Computed properties of ZrRuC (Pnma)

This crystal was derived from ZrRuSi (P-62m) by relaxing it anew from a structure of space group Pnma, then replacing Si by C.

The DFT code relaxed the cell in r2SCAN, with the DFT code's soft PAW datasets, plane waves to 500 eV, Gaussian smearing of 0.1 eV. A copy was also relaxed with the hybrid HISS and PBEsol.

Computing times, on virtual CPUs of a shared AMD EPYC server
Method | k-points | One run
r2SCAN | 5×8×4 | 72 s on 1 CPU
PBEsol | 5×8×4 | 36 s on 1 CPU
r2SCAN+D3(BJ) | 5×8×4 | 44 s on 1 CPU
HISS | 5×8×4 | 83 s on 4 CPUs
One run is the wall time to compute the 12-atom cell from scratch, at fixed geometry with those k-points, plus any analysis of its bands, orbitals and charges, which differs between methods.

The cell's proportions changed by 44% as it relaxed. The formation energy's elemental references include diamond-cubic C. HISS tends to make a metal's bands too wide and its moments too large, so a GGA is often nearer to measurement. HISS is a doubly range-separated hybrid on PBE, with exact exchange only at middle range. The density of states is a broadened average over interpolated bands, and can be 20% or more from the value at the Fermi level itself.

The crystal is orthorhombic (Pnma). Its primitive cell in extended XYZ format, in Å:
12
Lattice="0 6.9856 0 0 0 3.061 7.3013 0 0" pbc="T T T"
C 2.61 4.969 0.765
C 4.691 2.017 2.296
C 6.261 5.51 2.296
C 1.041 1.476 0.765
Zr 5 3.788 0.765
Zr 2.302 3.198 2.296
Zr 1.349 6.69 2.296
Zr 5.952 0.295 0.765
Ru 0.216 4.75 0.765
Ru 7.085 2.236 2.296
Ru 3.867 5.729 2.296
Ru 3.434 1.257 0.765

At 0 K, PBEsol finds no imaginary vibration at the zone centre, though the machine-learned potential PET-OMat-S finds it unstable, with imaginary vibration in a supercell of 24 atoms (down to 31i cm⁻¹).

Property | r2SCAN | HISS | PBEsol
Formation energy (eV/atom) | −0.312 | n/a | −0.279
Volume per atom (Å³) | 13.01 | 12.70 | 12.67
Bulk modulus (GPa) | 220 | n/a | 234
Density of states within 0.4 eV of E_F (states/eV per atom) | 0.57 | 0.28 | 0.62
Shear modulus (GPa) | 106 | n/a | 111

It has no band gap in r2SCAN, and the states at the Fermi level are mainly Ru d and Zr d. It has none in HISS either.